Relaxed structures: Ba2MgTeO6

In Ba2MgTeO6, every Te atom was replaced by Se or W. Each began in the structure of Ba2MgTeO6, and the atoms and the lattice relaxed within its symmetry.

Ba2MgTeO6 (Fm-3m), relaxed in LDA (GPAW):
{"group": "Fm-3m", "cell": {"a": 8.021}, "sites": [["Ba", "8c", 0.25, 0.25, 0.25], ["Mg", "4a", 0, 0, 0], ["O", "24e", 0, 0, 0.2609], ["Te", "4b", 0, 0, 0.5]]}

Ba2MgTeO6 (Fm-3m), relaxed in HSE06 (VASP):
{"group": "Fm-3m", "cell": {"a": 8.114}, "sites": [["Ba", "8c", 0.25, 0.25, 0.25], ["Mg", "4a", 0, 0, 0], ["O", "24e", 0, 0, 0.2626], ["Te", "4b", 0, 0, 0.5]]}

Ba2MgSeO6 (Fm-3m), held on the lattice of Ba2MgTeO6, relaxed in r2SCAN (VASP):
{"group": "Fm-3m", "cell": {"a": 8.127}, "sites": [["Ba", "8c", 0.25, 0.25, 0.25], ["Mg", "4a", 0, 0, 0], ["O", "24e", 0, 0, 0.2719], ["Se", "4b", 0, 0, 0.5]]}

Ba2MgSeO6 (Fm-3m), held on the lattice of Ba2MgTeO6, relaxed in PBEsol (VASP):
{"group": "Fm-3m", "cell": {"a": 8.103}, "sites": [["Ba", "8c", 0.25, 0.25, 0.25], ["Mg", "4a", 0, 0, 0], ["O", "24e", 0, 0, 0.2706], ["Se", "4b", 0, 0, 0.5]]}

Ba2MgSeO6 (Fm-3m), held on the lattice of Ba2MgTeO6, relaxed in LDA (GPAW):
{"group": "Fm-3m", "cell": {"a": 8.022}, "sites": [["Ba", "8c", 0.25, 0.25, 0.25], ["Mg", "4a", 0, 0, 0], ["O", "24e", 0, 0, 0.2703], ["Se", "4b", 0, 0, 0.5]]}

Ba2MgSeO6 (Fm-3m), held on the lattice of Ba2MgTeO6, relaxed in HSE06 (VASP):
{"group": "Fm-3m", "cell": {"a": 8.114}, "sites": [["Ba", "8c", 0.25, 0.25, 0.25], ["Mg", "4a", 0, 0, 0], ["O", "24e", 0, 0, 0.2738], ["Se", "4b", 0, 0, 0.5]]}
